Relaxed structures: LaCoAl6

In LaCoAl6, one Al atom in 24 (5-fold site) was replaced by Zn, Ga or Ge. All runs used one cell of 32 atoms, in which the atoms and the lattice relaxed.

LaCoAl6 (P4/mmm), relaxed in r2SCAN+SOC:
{"group": "P4/mmm", "cell": {"a": 4.208, "c": 8.363}, "sites": [["Al", "2h", 0.5, 0.5, 0.1498], ["Al", "4i", 0, 0.5, 0.3452], ["Co", "1b", 0, 0, 0.5], ["La", "1a", 0, 0, 0]]}

Zn substituting for Al (5-fold site) in LaCoAl6 (P4/mmm), 1 in 24, relaxed in r2SCAN:
{"group": "I4mm", "cell": {"a": 8.407, "c": 16.667}, "sites": [["Al", "2a", 0, 0, 0.1791], ["Al", "2a", 0, 0, 0.6748], ["Al", "2a", 0, 0, 0.8248], ["Al", "4b", 0, 0.5, 0.175], ["Al", "4b", 0, 0.5, 0.3254], ["Al", "8d", 0, 0.2451, 0.421], ["Al", "8d", 0, 0.2476, 0.0781], ["Al", "8d", 0, 0.2499, 0.9227], ["Al", "8d", 0, 0.2504, 0.5768], ["Co", "8c", 0.25, 0.25, 0.4998], ["La", "8c", 0.2499, 0.2499, 0.2502], ["Zn", "2a", 0, 0, 0.326]]}

Zn substituting for Al (5-fold site) in LaCoAl6 (P4/mmm), 1 in 24, relaxed in PBEsol:
{"group": "I4mm", "cell": {"a": 8.355, "c": 16.618}, "sites": [["Al", "2a", 0, 0, 0.18], ["Al", "2a", 0, 0, 0.6752], ["Al", "2a", 0, 0, 0.8244], ["Al", "4b", 0, 0.5, 0.1754], ["Al", "4b", 0, 0.5, 0.3249], ["Al", "8d", 0, 0.245, 0.4204], ["Al", "8d", 0, 0.2474, 0.0786], ["Al", "8d", 0, 0.2501, 0.9223], ["Al", "8d", 0, 0.2505, 0.5771], ["Co", "8c", 0.25, 0.25, 0.4998], ["La", "8c", 0.2499, 0.2499, 0.2503], ["Zn", "2a", 0, 0, 0.3258]]}

Zn substituting for Al (5-fold site) in LaCoAl6 (P4/mmm), 1 in 24, relaxed in r2SCAN+SOC:
{"group": "I4mm", "cell": {"a": 8.407, "c": 16.665}, "sites": [["Al", "2a", 0, 0, 0.1791], ["Al", "2a", 0, 0, 0.6748], ["Al", "2a", 0, 0, 0.8248], ["Al", "4b", 0, 0.5, 0.175], ["Al", "4b", 0, 0.5, 0.3254], ["Al", "8d", 0, 0.2451, 0.421], ["Al", "8d", 0, 0.2475, 0.0781], ["Al", "8d", 0, 0.25, 0.9227], ["Al", "8d", 0, 0.2504, 0.5768], ["Co", "8c", 0.25, 0.25, 0.4998], ["La", "8c", 0.2499, 0.2499, 0.2502], ["Zn", "2a", 0, 0, 0.326]]}

Ga substituting for Al (5-fold site) in LaCoAl6 (P4/mmm), 1 in 24, relaxed in r2SCAN:
{"group": "I4mm", "cell": {"a": 8.411, "c": 16.674}, "sites": [["Al", "2a", 0, 0, 0.1769], ["Al", "2a", 0, 0, 0.6747], ["Al", "2a", 0, 0, 0.8246], ["Al", "4b", 0, 0.5, 0.1752], ["Al", "4b", 0, 0.5, 0.3252], ["Al", "8d", 0, 0.2478, 0.4218], ["Al", "8d", 0, 0.2495, 0.0779], ["Al", "8d", 0, 0.2498, 0.9226], ["Al", "8d", 0, 0.2502, 0.5772], ["Co", "8c", 0.2499, 0.2499, 0.4997], ["Ga", "2a", 0, 0, 0.3252], ["La", "8c", 0.2496, 0.2496, 0.2502]]}

Ga substituting for Al (5-fold site) in LaCoAl6 (P4/mmm), 1 in 24, relaxed in PBEsol:
{"group": "I4mm", "cell": {"a": 8.356, "c": 16.642}, "sites": [["Al", "2a", 0, 0, 0.1752], ["Al", "2a", 0, 0, 0.3242], ["Al", "2a", 0, 0, 0.6775], ["Al", "4b", 0, 0.5, 0.1757], ["Al", "4b", 0, 0.5, 0.3246], ["Al", "8d", 0, 0.2478, 0.9214], ["Al", "8d", 0, 0.2495, 0.5783], ["Al", "8d", 0, 0.2499, 0.4222], ["Al", "8d", 0, 0.2502, 0.0776], ["Co", "8c", 0.2499, 0.2499, 0.9997], ["Ga", "2a", 0, 0, 0.8247], ["La", "8c", 0.2495, 0.2495, 0.7503]]}

Ga substituting for Al (5-fold site) in LaCoAl6 (P4/mmm), 1 in 24, relaxed in r2SCAN+SOC:
{"group": "I4mm", "cell": {"a": 8.411, "c": 16.674}, "sites": [["Al", "2a", 0, 0, 0.1747], ["Al", "2a", 0, 0, 0.3246], ["Al", "2a", 0, 0, 0.677], ["Al", "4b", 0, 0.5, 0.1752], ["Al", "4b", 0, 0.5, 0.3251], ["Al", "8d", 0, 0.2477, 0.9218], ["Al", "8d", 0, 0.2496, 0.5779], ["Al", "8d", 0, 0.2498, 0.4226], ["Al", "8d", 0, 0.2502, 0.0772], ["Co", "8c", 0.2499, 0.2499, 0.9997], ["Ga", "2a", 0, 0, 0.8252], ["La", "8c", 0.2496, 0.2496, 0.7502]]}

Ge substituting for Al (5-fold site) in LaCoAl6 (P4/mmm), 1 in 24, relaxed in r2SCAN:
{"group": "I4mm", "cell": {"a": 8.402, "c": 16.696}, "sites": [["Al", "2a", 0, 0, 0.1756], ["Al", "2a", 0, 0, 0.6747], ["Al", "2a", 0, 0, 0.8243], ["Al", "4b", 0, 0.5, 0.1755], ["Al", "4b", 0, 0.5, 0.3249], ["Al", "8d", 0, 0.2493, 0.9224], ["Al", "8d", 0, 0.2498, 0.4227], ["Al", "8d", 0, 0.2498, 0.5777], ["Al", "8d", 0, 0.2513, 0.0776], ["Co", "8c", 0.2496, 0.2496, 0.4993], ["Ge", "2a", 0, 0, 0.3247], ["La", "8c", 0.2492, 0.2492, 0.2502]]}

Ge substituting for Al (5-fold site) in LaCoAl6 (P4/mmm), 1 in 24, relaxed in PBEsol:
{"group": "I4mm", "cell": {"a": 8.345, "c": 16.678}, "sites": [["Al", "2a", 0, 0, 0.1761], ["Al", "2a", 0, 0, 0.6753], ["Al", "2a", 0, 0, 0.8239], ["Al", "4b", 0, 0.5, 0.1759], ["Al", "4b", 0, 0.5, 0.3244], ["Al", "8d", 0, 0.2493, 0.9219], ["Al", "8d", 0, 0.2497, 0.5781], ["Al", "8d", 0, 0.2498, 0.4222], ["Al", "8d", 0, 0.2512, 0.0779], ["Co", "8c", 0.2496, 0.2496, 0.4992], ["Ge", "2a", 0, 0, 0.3243], ["La", "8c", 0.249, 0.249, 0.2505]]}

Ge substituting for Al (5-fold site) in LaCoAl6 (P4/mmm), 1 in 24, relaxed in r2SCAN+SOC:
{"group": "I4mm", "cell": {"a": 8.401, "c": 16.697}, "sites": [["Al", "2a", 0, 0, 0.1756], ["Al", "2a", 0, 0, 0.6747], ["Al", "2a", 0, 0, 0.8242], ["Al", "4b", 0, 0.5, 0.1755], ["Al", "4b", 0, 0.5, 0.3249], ["Al", "8d", 0, 0.2493, 0.9224], ["Al", "8d", 0, 0.2497, 0.4227], ["Al", "8d", 0, 0.2498, 0.5777], ["Al", "8d", 0, 0.2513, 0.0776], ["Co", "8c", 0.2496, 0.2496, 0.4993], ["Ge", "2a", 0, 0, 0.3247], ["La", "8c", 0.2492, 0.2492, 0.2503]]}
